Relaxed structures: SrZrO3

The amount of F in SrZrO3 was varied, by putting it in place of one O atom (site 2 of 2) in cells of 40 and 20 atoms. In each cell the atoms and the lattice relaxed.

F substituting for O (site 2 of 2) in SrZrO3 (Pnma), 4.17% F, spin-polarized, relaxed in PBE (Quantum ESPRESSO):
40
Lattice="-5.8817 0 -5.8295 5.8795 0 -5.8273 0.0011 -8.3011 5.8284" pbc="T T T"
Sr -0.191 -2.107 -8.667
O 1.27 -3.836 -7.457
O 1.278 -0.351 -7.479
O -1.647 -3.841 -7.086
O -1.656 -0.342 -7.097
O 4.234 -0.309 -7.085
F -0.131 -6.226 -6.345
Sr -3.103 -2.092 -5.882
Sr 2.777 -2.058 -5.881
Zr -0.001 -4.022 -5.785
O 0.103 -2.07 -5.36
O 1.64 -4.528 -4.576
O -1.281 -7.92 -4.207
O -1.281 -4.532 -4.207
O -2.826 -2.075 -3.355
O 3.055 -2.076 -3.354
Sr 0.191 -6.226 -2.954
Zr -2.94 -8.298 -2.91
Zr 2.936 -8.293 -2.92
Zr -2.94 -4.154 -2.91
Zr 2.936 -4.159 -2.92
Sr -0.19 -2.043 -2.839
O -3.061 -6.226 -2.47
O 2.828 -6.226 -2.463
O 1.279 -3.799 -1.651
O 1.272 -0.315 -1.628
O -1.655 -3.808 -1.268
O -0.084 -6.226 -0.433
Zr 0.002 -8.28 -0.013
Sr -2.726 -6.226 0.047
Zr 0.002 -4.172 -0.013
Zr 0 -0.129 0.043
Sr 3.074 -6.226 0.058
O 0.104 -2.081 0.469
O 1.656 -7.966 1.268
O -4.239 -7.924 1.251
O 1.656 -4.486 1.268
O -1.281 -7.96 1.642
O -1.281 -4.492 1.642
Sr 0.199 -6.226 2.786

F substituting for O (site 2 of 2) in SrZrO3 (Pnma), 8.33% F, relaxed in PBE (Quantum ESPRESSO):
20
Lattice="-0.0005 0 5.8248 5.8904 0 -0.0005 0 8.3436 0" pbc="T T T"
Zr 0.002 4.276 0.03
Zr 0.002 8.239 0.03
Sr 3.125 2.086 0.065
O 0.1 6.258 0.474
O 1.642 0.384 1.251
O 1.642 3.788 1.251
O 4.608 0.384 1.621
O 4.608 3.788 1.621
O 3.06 6.258 2.478
Sr 0.215 2.086 2.801
Zr 2.942 0.013 2.913
Zr 2.942 4.159 2.913
Sr 5.691 6.258 3.007
O 2.825 2.086 3.368
O 1.273 4.497 4.19
O 1.273 8.018 4.19
O 4.245 4.488 4.566
O 4.245 8.028 4.566
F 5.776 2.086 5.32
Sr 2.794 6.258 5.763
